Relaxed structures: HfTiSn2S8

Shear strain was applied to HfTiSn2S8 between [100] and [010]. The strain is the decrease of the right angle between them, in hundredths of a radian. Indices refer to the conventional cell of the ordered crystal (C2/m). On the hexagonal axes of the simpler crystal in which Sn and Hf aren't told apart, [010] is of the type <11-20>. Only the atoms relaxed in the strained cells.

HfTiSn2S8 (C2/m), +1.5% shear strain between [100] and [010], relaxed in r2SCAN (VASP):
{"group": "P-1", "cell": {"a": 7.141, "b": 7.192, "c": 7.287, "alpha": 60.89, "beta": 61.49, "gamma": 61.63}, "sites": [["Hf", "1d", 0.5, 0, 0], ["S", "2i", 0.2373, 0.7612, 0.7592], ["S", "2i", 0.2413, 0.762, 0.2356], ["S", "2i", 0.2435, 0.2364, 0.7634], ["S", "2i", 0.2516, 0.2492, 0.2469], ["Sn", "1b", 0, 0, 0.5], ["Sn", "1c", 0, 0.5, 0], ["Ti", "1a", 0, 0, 0]]}

HfTiSn2S8 (C2/m), +1.5% shear strain between [100] and [010], relaxed in PBE (VASP):
{"group": "P-1", "cell": {"a": 7.158, "b": 7.248, "c": 7.344, "alpha": 61.16, "beta": 61.78, "gamma": 61.92}, "sites": [["Hf", "1d", 0.5, 0, 0], ["S", "2i", 0.2365, 0.7628, 0.7608], ["S", "2i", 0.2413, 0.7635, 0.2328], ["S", "2i", 0.2434, 0.2339, 0.7649], ["S", "2i", 0.254, 0.2482, 0.2459], ["Sn", "1b", 0, 0, 0.5], ["Sn", "1c", 0, 0.5, 0], ["Ti", "1a", 0, 0, 0]]}

HfTiSn2S8 (C2/m), +3% shear strain between [100] and [010], relaxed in r2SCAN (VASP):
{"group": "P-1", "cell": {"a": 7.141, "b": 7.145, "c": 7.334, "alpha": 60.89, "beta": 61.42, "gamma": 61.69}, "sites": [["Hf", "1d", 0.5, 0, 0], ["S", "2i", 0.2373, 0.7622, 0.7583], ["S", "2i", 0.2402, 0.7613, 0.2351], ["S", "2i", 0.2446, 0.2368, 0.764], ["S", "2i", 0.2516, 0.2503, 0.2458], ["Sn", "1b", 0, 0, 0.5], ["Sn", "1c", 0, 0.5, 0], ["Ti", "1a", 0, 0, 0]]}

HfTiSn2S8 (C2/m), +3% shear strain between [100] and [010], relaxed in PBE (VASP):
{"group": "P-1", "cell": {"a": 7.158, "b": 7.2, "c": 7.392, "alpha": 61.15, "beta": 61.71, "gamma": 61.99}, "sites": [["Hf", "1d", 0.5, 0, 0], ["S", "2i", 0.2365, 0.7638, 0.7598], ["S", "2i", 0.2402, 0.7628, 0.2322], ["S", "2i", 0.2446, 0.2344, 0.7656], ["S", "2i", 0.254, 0.2493, 0.2448], ["Sn", "1b", 0, 0, 0.5], ["Sn", "1c", 0, 0.5, 0], ["Ti", "1a", 0, 0, 0]]}

HfTiSn2S8 (C2/m), +4.5% shear strain between [100] and [010], relaxed in r2SCAN (VASP):
{"group": "P-1", "cell": {"a": 7.097, "b": 7.141, "c": 7.339, "alpha": 91.42, "beta": 118.52, "gamma": 118.24}, "sites": [["Hf", "1c", 0, 0.5, 0], ["S", "2i", 0.0019, 0.7542, 0.7647], ["S", "2i", 0.0047, 0.2391, 0.7653], ["S", "2i", 0.4793, 0.2374, 0.2427], ["S", "2i", 0.4962, 0.7484, 0.2447], ["Sn", "1d", 0.5, 0, 0], ["Sn", "1f", 0.5, 0, 0.5], ["Ti", "1a", 0, 0, 0]]}

HfTiSn2S8 (C2/m), +4.5% shear strain between [100] and [010], relaxed in PBE (VASP):
{"group": "P-1", "cell": {"a": 7.153, "b": 7.158, "c": 7.426, "alpha": 91.41, "beta": 118.66, "gamma": 117.94}, "sites": [["Hf", "1c", 0, 0.5, 0], ["S", "2i", 0.0011, 0.7543, 0.7662], ["S", "2i", 0.0062, 0.2392, 0.7683], ["S", "2i", 0.4762, 0.2365, 0.2411], ["S", "2i", 0.4942, 0.746, 0.2437], ["Sn", "1d", 0.5, 0, 0], ["Sn", "1f", 0.5, 0, 0.5], ["Ti", "1a", 0, 0, 0]]}
